Crystal record: HfTa2AlC4 (Cmmm)

This crystal was built from HfTa2TiC4 (Cmmm; itself made from TaC by substitution) by replacing Ti by Al.

Method
GPAW relaxed the cell in PBEsol, with GPAW's PBE PAW data sets, plane waves to 550 eV, Gaussian smearing of 0.1 eV. A copy was also relaxed with the machine-learned potential PET-OMAD-S.

Computing times, on virtual CPUs of a shared server
Method | k-points | One run
PBEsol (GPAW) | 8×8×12 | 2.5 min on 4 CPUs
r2SCAN+rVV10 (VASP) | 8×8×12 | not given
PET-OMAD-S | n/a | under 1 s on 1 CPU
One run is the wall time to compute the 8-atom cell from scratch, at fixed geometry with those k-points, plus any analysis of its bands, orbitals and charges, which differs between methods.

The density of states is a broadened average over interpolated bands, and can be 20% or more from the value at the Fermi level itself. The formation energy's elemental references include diamond-cubic C.

Structure
The crystal is orthorhombic (Cmmm). Its primitive cell in extended XYZ format, in Å:
8
Lattice="-4.4735 0 3.1177 4.4735 0 3.1177 0 3.1478 0" pbc="T T T"
C -2.212 0 3.118
C 0 1.574 1.633
C 0 1.574 4.603
C 2.212 0 3.118
Al 0 0 3.118
Hf 0 0 0
Ta -2.237 1.574 1.559
Ta 2.237 1.574 1.559

Properties
Formation energy (eV/atom): PBEsol gives −0.493, PET-OMAD-S gives −0.528
Volume per atom (Å³): PBEsol gives 10.98, PET-OMAD-S gives 10.93
Bulk modulus (GPa): PET-OMAD-S gives 274
Density of states at E_F (states/eV per atom): PBEsol gives 0.19

It has no band gap in PBEsol, and the states at the Fermi level are mainly Ta d and C p.

Stability
At 0 K, PET-OMAD-S finds no imaginary vibration in a supercell of 64 atoms.